Relaxed structures: Na2BiInSe4

In Na2BiInSe4, every Se atom was replaced by S or Te. Each began in the structure of Na2BiInSe4, and the atoms and the lattice relaxed within its symmetry.

Na2BiInSe4 (P2/m), relaxed in MS1 (VASP):
{"group": "P2/m", "cell": {"a": 7.138, "b": 4.11, "c": 7.424, "beta": 108.6}, "sites": [["Bi", "1f", 0, 0.5, 0.5], ["In", "1g", 0.5, 0, 0.5], ["Na", "1a", 0, 0, 0], ["Na", "1e", 0.5, 0.5, 0], ["Se", "2m", 0.2583, 0, 0.7336], ["Se", "2n", 0.2719, 0.5, 0.2756]]}

Na2BiInSe4 (P2/m), relaxed in r2SCAN+rVV10+SOC (our DFT code):
{"group": "P2/m", "cell": {"a": 7.092, "b": 4.076, "c": 7.345, "beta": 108.64}, "sites": [["Bi", "1f", 0, 0.5, 0.5], ["In", "1g", 0.5, 0, 0.5], ["Na", "1a", 0, 0, 0], ["Na", "1e", 0.5, 0.5, 0], ["Se", "2m", 0.2606, 0, 0.7375], ["Se", "2n", 0.2714, 0.5, 0.2723]]}

Na2BiInSe4 (P2/m), relaxed in HSE12s (our DFT code):
{"group": "P2/m", "cell": {"a": 7.1, "b": 4.084, "c": 7.425, "beta": 108.5}, "sites": [["Bi", "1f", 0, 0.5, 0.5], ["In", "1g", 0.5, 0, 0.5], ["Na", "1a", 0, 0, 0], ["Na", "1e", 0.5, 0.5, 0], ["Se", "2m", 0.258, 0, 0.7315], ["Se", "2n", 0.2728, 0.5, 0.2777]]}

Na2BiInSe4 (P2/m), relaxed in LDA (CP2K):
{"group": "P2/m", "cell": {"a": 7.018, "b": 4.045, "c": 7.272, "beta": 108.69}, "sites": [["Bi", "1f", 0, 0.5, 0.5], ["In", "1g", 0.5, 0, 0.5], ["Na", "1a", 0, 0, 0], ["Na", "1e", 0.5, 0.5, 0], ["Se", "2m", 0.2601, 0, 0.738], ["Se", "2n", 0.2714, 0.5, 0.2718]]}

Na2BiInS4 (P2/m), relaxed in PBEsol (our DFT code):
{"group": "P2/m", "cell": {"a": 6.791, "b": 3.906, "c": 7.057, "beta": 108.62}, "sites": [["Bi", "1f", 0, 0.5, 0.5], ["In", "1g", 0.5, 0, 0.5], ["Na", "1a", 0, 0, 0], ["Na", "1e", 0.5, 0.5, 0], ["S", "2m", 0.26, 0, 0.7333], ["S", "2n", 0.2733, 0.5, 0.2764]]}

Na2BiInS4 (P2/m), relaxed in r2SCAN+rVV10+SOC (our DFT code):
{"group": "P2/m", "cell": {"a": 6.819, "b": 3.914, "c": 7.021, "beta": 108.74}, "sites": [["Bi", "1f", 0, 0.5, 0.5], ["In", "1g", 0.5, 0, 0.5], ["Na", "1a", 0, 0, 0], ["Na", "1e", 0.5, 0.5, 0], ["S", "2m", 0.2617, 0, 0.7359], ["S", "2n", 0.2727, 0.5, 0.2739]]}

Na2BiInS4 (P2/m), relaxed in HSE06 (our DFT code):
{"group": "P2/m", "cell": {"a": 6.83, "b": 3.925, "c": 7.094, "beta": 108.63}, "sites": [["Bi", "1f", 0, 0.5, 0.5], ["In", "1g", 0.5, 0, 0.5], ["Na", "1a", 0, 0, 0], ["Na", "1e", 0.5, 0.5, 0], ["S", "2m", 0.2592, 0, 0.7308], ["S", "2n", 0.2736, 0.5, 0.2785]]}

Na2BiInS4 (P2/m), relaxed in HSE12s (our DFT code):
{"group": "P2/m", "cell": {"a": 6.819, "b": 3.918, "c": 7.082, "beta": 108.63}, "sites": [["Bi", "1f", 0, 0.5, 0.5], ["In", "1g", 0.5, 0, 0.5], ["Na", "1a", 0, 0, 0], ["Na", "1e", 0.5, 0.5, 0], ["S", "2m", 0.2592, 0, 0.7304], ["S", "2n", 0.2739, 0.5, 0.279]]}

Na2BiInS4 (P2/m), relaxed in LDA (CP2K):
{"group": "P2/m", "cell": {"a": 6.752, "b": 3.881, "c": 6.961, "beta": 108.78}, "sites": [["Bi", "1f", 0, 0.5, 0.5], ["In", "1g", 0.5, 0, 0.5], ["Na", "1a", 0, 0, 0], ["Na", "1e", 0.5, 0.5, 0], ["S", "2m", 0.2623, 0, 0.7364], ["S", "2n", 0.2735, 0.5, 0.274]]}

Na2BiInTe4 (P2/m), relaxed in PBEsol (our DFT code):
{"group": "P2/m", "cell": {"a": 7.514, "b": 4.348, "c": 7.964, "beta": 108.27}, "sites": [["Bi", "1f", 0, 0.5, 0.5], ["In", "1g", 0.5, 0, 0.5], ["Na", "1a", 0, 0, 0], ["Na", "1e", 0.5, 0.5, 0], ["Te", "2m", 0.2552, 0, 0.7339], ["Te", "2n", 0.2703, 0.5, 0.2745]]}

Na2BiInTe4 (P2/m), relaxed in MS1 (VASP):
{"group": "P2/m", "cell": {"a": 7.582, "b": 4.371, "c": 8.012, "beta": 108.33}, "sites": [["Bi", "1f", 0, 0.5, 0.5], ["In", "1g", 0.5, 0, 0.5], ["Na", "1a", 0, 0, 0], ["Na", "1e", 0.5, 0.5, 0], ["Te", "2m", 0.2543, 0, 0.7325], ["Te", "2n", 0.2704, 0.5, 0.2763]]}

Na2BiInTe4 (P2/m), relaxed in r2SCAN+rVV10+SOC (our DFT code):
{"group": "P2/m", "cell": {"a": 7.571, "b": 4.368, "c": 7.938, "beta": 108.45}, "sites": [["Bi", "1f", 0, 0.5, 0.5], ["In", "1g", 0.5, 0, 0.5], ["Na", "1a", 0, 0, 0], ["Na", "1e", 0.5, 0.5, 0], ["Te", "2m", 0.2569, 0, 0.7372], ["Te", "2n", 0.2695, 0.5, 0.2719]]}

Na2BiInTe4 (P2/m), relaxed in HSE06 (our DFT code):
{"group": "P2/m", "cell": {"a": 7.582, "b": 4.375, "c": 8.017, "beta": 108.27}, "sites": [["Bi", "1f", 0, 0.5, 0.5], ["In", "1g", 0.5, 0, 0.5], ["Na", "1a", 0, 0, 0], ["Na", "1e", 0.5, 0.5, 0], ["Te", "2m", 0.2543, 0, 0.7314], ["Te", "2n", 0.2709, 0.5, 0.2771]]}

Na2BiInTe4 (P2/m), relaxed in HSE12s (our DFT code):
{"group": "P2/m", "cell": {"a": 7.579, "b": 4.373, "c": 8.02, "beta": 108.25}, "sites": [["Bi", "1f", 0, 0.5, 0.5], ["In", "1g", 0.5, 0, 0.5], ["Na", "1a", 0, 0, 0], ["Na", "1e", 0.5, 0.5, 0], ["Te", "2m", 0.2543, 0, 0.7307], ["Te", "2n", 0.2711, 0.5, 0.2777]]}

Na2BiInTe4 (P2/m), relaxed in LDA (CP2K):
{"group": "P2/m", "cell": {"a": 7.48, "b": 4.326, "c": 7.822, "beta": 108.5}, "sites": [["Bi", "1f", 0, 0.5, 0.5], ["In", "1g", 0.5, 0, 0.5], ["Na", "1a", 0, 0, 0], ["Na", "1e", 0.5, 0.5, 0], ["Te", "2m", 0.2565, 0, 0.7379], ["Te", "2n", 0.2694, 0.5, 0.271]]}

Na2BiInS4 (P2/m), held on the lattice of Na2BiInSe4, relaxed in r2SCAN (our DFT code):
{"group": "P2/m", "cell": {"a": 7.121, "b": 4.097, "c": 7.401, "beta": 108.6}, "sites": [["Bi", "1f", 0, 0.5, 0.5], ["In", "1g", 0.5, 0, 0.5], ["Na", "1a", 0, 0, 0], ["Na", "1e", 0.5, 0.5, 0], ["S", "2m", 0.2569, 0, 0.7179], ["S", "2n", 0.2765, 0.5, 0.2882]]}

Na2BiInS4 (P2/m), held on the lattice of Na2BiInSe4, relaxed in PBEsol (our DFT code):
{"group": "P2/m", "cell": {"a": 7.061, "b": 4.069, "c": 7.387, "beta": 108.51}, "sites": [["Bi", "1f", 0, 0.5, 0.5], ["In", "1g", 0.5, 0, 0.5], ["Na", "1a", 0, 0, 0], ["Na", "1e", 0.5, 0.5, 0], ["S", "2m", 0.2565, 0, 0.7175], ["S", "2n", 0.2772, 0.5, 0.2892]]}

Na2BiInS4 (P2/m), held on the lattice of Na2BiInSe4, relaxed in r2SCAN+rVV10+SOC (our DFT code):
{"group": "P2/m", "cell": {"a": 7.092, "b": 4.076, "c": 7.345, "beta": 108.65}, "sites": [["Bi", "1f", 0, 0.5, 0.5], ["In", "1g", 0.5, 0, 0.5], ["Na", "1a", 0, 0, 0], ["Na", "1e", 0.5, 0.5, 0], ["S", "2m", 0.259, 0, 0.7208], ["S", "2n", 0.2766, 0.5, 0.286]]}

Na2BiInS4 (P2/m), held on the lattice of Na2BiInSe4, relaxed in HSE06 (our DFT code):
{"group": "P2/m", "cell": {"a": 7.109, "b": 4.09, "c": 7.431, "beta": 108.5}, "sites": [["Bi", "1f", 0, 0.5, 0.5], ["In", "1g", 0.5, 0, 0.5], ["Na", "1a", 0, 0, 0], ["Na", "1e", 0.5, 0.5, 0], ["S", "2m", 0.2558, 0, 0.7148], ["S", "2n", 0.2773, 0.5, 0.2912]]}

Na2BiInS4 (P2/m), held on the lattice of Na2BiInSe4, relaxed in HSE12s (our DFT code):
{"group": "P2/m", "cell": {"a": 7.101, "b": 4.084, "c": 7.424, "beta": 108.5}, "sites": [["Bi", "1f", 0, 0.5, 0.5], ["In", "1g", 0.5, 0, 0.5], ["Na", "1a", 0, 0, 0], ["Na", "1e", 0.5, 0.5, 0], ["S", "2m", 0.2558, 0, 0.714], ["S", "2n", 0.2776, 0.5, 0.2918]]}

Na2BiInS4 (P2/m), held on the lattice of Na2BiInSe4, relaxed in LDA (CP2K):
{"group": "P2/m", "cell": {"a": 7.018, "b": 4.045, "c": 7.272, "beta": 108.69}, "sites": [["Bi", "1f", 0, 0.5, 0.5], ["In", "1g", 0.5, 0, 0.5], ["Na", "1a", 0, 0, 0], ["Na", "1e", 0.5, 0.5, 0], ["S", "2m", 0.2593, 0, 0.7207], ["S", "2n", 0.2776, 0.5, 0.2863]]}
